Relaxed structures: BaZrO3

In BaZrO3, one Zr atom in 8 was replaced by Zn, Gd or Er. All runs used one cell of 40 atoms, in which the atoms and the lattice relaxed.

BaZrO3 (Pm-3m), relaxed in mBEEF (VASP):
{"group": "Pm-3m", "cell": {"a": 4.209}, "sites": [["Ba", "1a", 0, 0, 0], ["O", "3c", 0, 0.5, 0.5], ["Zr", "1b", 0.5, 0.5, 0.5]]}

Zn substituting for Zr in BaZrO3 (Pm-3m), 1 in 8, spin-polarized, relaxed in r2SCAN (VASP):
{"group": "Pm-3m", "cell": {"a": 8.386}, "sites": [["Ba", "8g", 0.2447, 0.2447, 0.2447], ["O", "6e", 0, 0, 0.2509], ["O", "6f", 0.2495, 0.5, 0.5], ["O", "12h", 0, 0.25, 0.5], ["Zn", "1a", 0, 0, 0], ["Zr", "1b", 0.5, 0.5, 0.5], ["Zr", "3c", 0, 0.5, 0.5], ["Zr", "3d", 0, 0, 0.5]]}

Zn substituting for Zr in BaZrO3 (Pm-3m), 1 in 8, spin-polarized, relaxed in PBEsol (VASP):
{"group": "Pm-3m", "cell": {"a": 8.339}, "sites": [["Ba", "8g", 0.244, 0.244, 0.244], ["O", "6e", 0, 0, 0.2513], ["O", "6f", 0.2496, 0.5, 0.5], ["O", "12h", 0, 0.2501, 0.5], ["Zn", "1a", 0, 0, 0], ["Zr", "1b", 0.5, 0.5, 0.5], ["Zr", "3c", 0, 0.5, 0.5], ["Zr", "3d", 0, 0, 0.5]]}

Zn substituting for Zr in BaZrO3 (Pm-3m), 1 in 8, spin-polarized, relaxed in mBEEF (VASP):
{"group": "Pm-3m", "cell": {"a": 8.4}, "sites": [["Ba", "8g", 0.2449, 0.2449, 0.2449], ["O", "6e", 0, 0, 0.2525], ["O", "6f", 0.2495, 0.5, 0.5], ["O", "12h", 0, 0.2501, 0.5], ["Zn", "1a", 0, 0, 0], ["Zr", "1b", 0.5, 0.5, 0.5], ["Zr", "3c", 0, 0.5, 0.5], ["Zr", "3d", 0, 0, 0.5]]}
